Relaxed structures: Sn2S3Se

The amount of I in Sn2S3Se was varied, by putting it in place of one S atom (site 2 of 6) in cells of 36 and 12 atoms. In each cell the atoms and the lattice relaxed.

Sn2S3Se (P3m1), relaxed in r2SCAN+D3(BJ) (VASP):
{"group": "P3m1", "cell": {"a": 3.701, "c": 24.031}, "sites": [["S", "1a", 0, 0, 0.2531], ["S", "1a", 0, 0, 0.4983], ["S", "1b", "1/3", "2/3", 0.1291], ["S", "1b", "1/3", "2/3", 0.6188], ["S", "1c", "2/3", "1/3", 0.3735], ["S", "1c", "2/3", "1/3", 0.8745], ["Se", "1a", 0, 0, 0.0017], ["Se", "1a", 0, 0, 0.747], ["Sn", "1b", "1/3", "2/3", 0.3132], ["Sn", "1b", "1/3", "2/3", 0.8139], ["Sn", "1c", "2/3", "1/3", 0.0686], ["Sn", "1c", "2/3", "1/3", 0.5584]]}

I substituting for S (site 2 of 6) in Sn2S3Se (P3m1), 5.56% I, spin-polarized, relaxed in r2SCAN+D3(BJ) (VASP):
{"group": "P31m", "cell": {"a": 6.45, "c": 24.426}, "sites": [["I", "1a", 0, 0, 0.1404], ["S", "1a", 0, 0, 0.6204], ["S", "2b", "1/3", "2/3", 0.1193], ["S", "2b", "1/3", "2/3", 0.6204], ["S", "3c", 0, 0.3325, 0.3804], ["S", "3c", 0, 0.3337, 0.8699], ["S", "3c", 0, 0.6647, 0.2623], ["S", "3c", 0, 0.6666, 0.5024], ["Se", "3c", 0, 0.6669, 0.7449], ["Se", "3c", 0, 0.6746, 0.9929], ["Sn", "1a", 0, 0, 0.3213], ["Sn", "1a", 0, 0, 0.8103], ["Sn", "2b", "1/3", "2/3", 0.3218], ["Sn", "2b", "1/3", "2/3", 0.8102], ["Sn", "3c", 0, 0.3333, 0.5613], ["Sn", "3c", 0, 0.3505, 0.0575]]}

I substituting for S (site 2 of 6) in Sn2S3Se (P3m1), 5.56% I, spin-polarized, relaxed in PBE+D3(BJ) (VASP):
{"group": "P31m", "cell": {"a": 6.462, "c": 23.831}, "sites": [["I", "1a", 0, 0, 0.1417], ["S", "1a", 0, 0, 0.6232], ["S", "2b", "1/3", "2/3", 0.121], ["S", "2b", "1/3", "2/3", 0.6232], ["S", "3c", 0, 0.3322, 0.3829], ["S", "3c", 0, 0.3339, 0.8722], ["S", "3c", 0, 0.6641, 0.2604], ["S", "3c", 0, 0.6666, 0.5007], ["Se", "3c", 0, 0.6672, 0.7422], ["Se", "3c", 0, 0.675, 0.9896], ["Sn", "1a", 0, 0, 0.3216], ["Sn", "1a", 0, 0, 0.8103], ["Sn", "2b", "1/3", "2/3", 0.3222], ["Sn", "2b", "1/3", "2/3", 0.8101], ["Sn", "3c", 0, 0.3334, 0.5618], ["Sn", "3c", 0, 0.3506, 0.0568]]}

I substituting for S (site 2 of 6) in Sn2S3Se (P3m1), 16.7% I, relaxed in r2SCAN+D3(BJ) (VASP):
12
Lattice="3.7588 0 0 -1.8794 3.2552 0 0 0 24.7807" pbc="T T T"
Sn 1.879 1.085 1.203
I 0 2.17 3.402
S 0 0 6.677
Sn 0 2.17 8.111
S 1.879 1.085 9.535
S 0 0 12.499
Sn 1.879 1.085 13.927
S 0 2.17 15.355
Se 0 0 18.382
Sn 0 2.17 19.967
S 1.879 1.085 21.408
Se 0 0 24.412

I substituting for S (site 2 of 6) in Sn2S3Se (P3m1), 16.7% I, relaxed in PBE+D3(BJ) (VASP):
12
Lattice="3.7645 0 0 -1.8822 3.2601 0 0 0 24.1954" pbc="T T T"
Sn 1.882 1.087 1.148
I 0 2.173 3.354
S 0 0 6.493
Sn 0 2.173 7.948
S 1.882 1.087 9.388
S 0 0 12.172
Sn 1.882 1.087 13.619
S 0 2.173 15.067
Se 0 0 17.868
Sn 0 2.173 19.477
S 1.882 1.087 20.938
Se 0 0 23.748
